Relaxed structures: WVS2Te2

The amount of Sb in WVS2Te2 was varied, by putting it in place of one Te atom in cells of 24 and 12 atoms. In each cell the atoms and the lattice relaxed.

WVS2Te2 (P-6m2), spin-polarized, relaxed in r2SCAN+rVV10 (VASP):
{"group": "P-6m2", "cell": {"a": 3.339, "c": 13.354}, "sites": [["S", "2g", 0, 0, 0.3868], ["Te", "2h", "1/3", "2/3", 0.1366], ["V", "1a", 0, 0, 0], ["W", "1d", "1/3", "2/3", 0.5]]}

Sb substituting for Te in WVS2Te2 (P-6m2), 12.5% Sb, spin-polarized, relaxed in PBE+D3(BJ) (VASP):
{"group": "P3m1", "cell": {"a": 6.495, "c": 13.174}, "sites": [["S", "1b", "1/3", "2/3", 0.3822], ["S", "1b", "1/3", "2/3", 0.6169], ["S", "3d", 0.3335, 0.1668, 0.3822], ["S", "3d", 0.3336, 0.1668, 0.6166], ["Sb", "1a", 0, 0, 0.8437], ["Te", "1a", 0, 0, 0.1496], ["Te", "3d", 0.0006, 0.5003, 0.8589], ["Te", "3d", 0.5006, 0.0012, 0.1423], ["V", "1b", "1/3", "2/3", 0.9997], ["V", "3d", 0.3184, 0.1592, 0.0035], ["W", "1a", 0, 0, 0.4994], ["W", "3d", 0.0001, 0.5, 0.4994]]}

Sb substituting for Te in WVS2Te2 (P-6m2), 25% Sb, spin-polarized, relaxed in PBE+D3(BJ) (VASP):
12
Lattice="3.233 0 0 -1.6165 2.7998 0 0 0 26.486" pbc="T T T"
Te 0 1.867 1.88
S 0 0 5.007
W 0 1.867 6.555
S 0 0 8.107
Sb 0 1.867 11.244
V 0 0 13.365
Te 0 1.867 15.217
S 0 0 18.359
W 0 1.867 19.909
S 0 0 21.458
Te 0 1.867 24.585
V 0 0 26.474
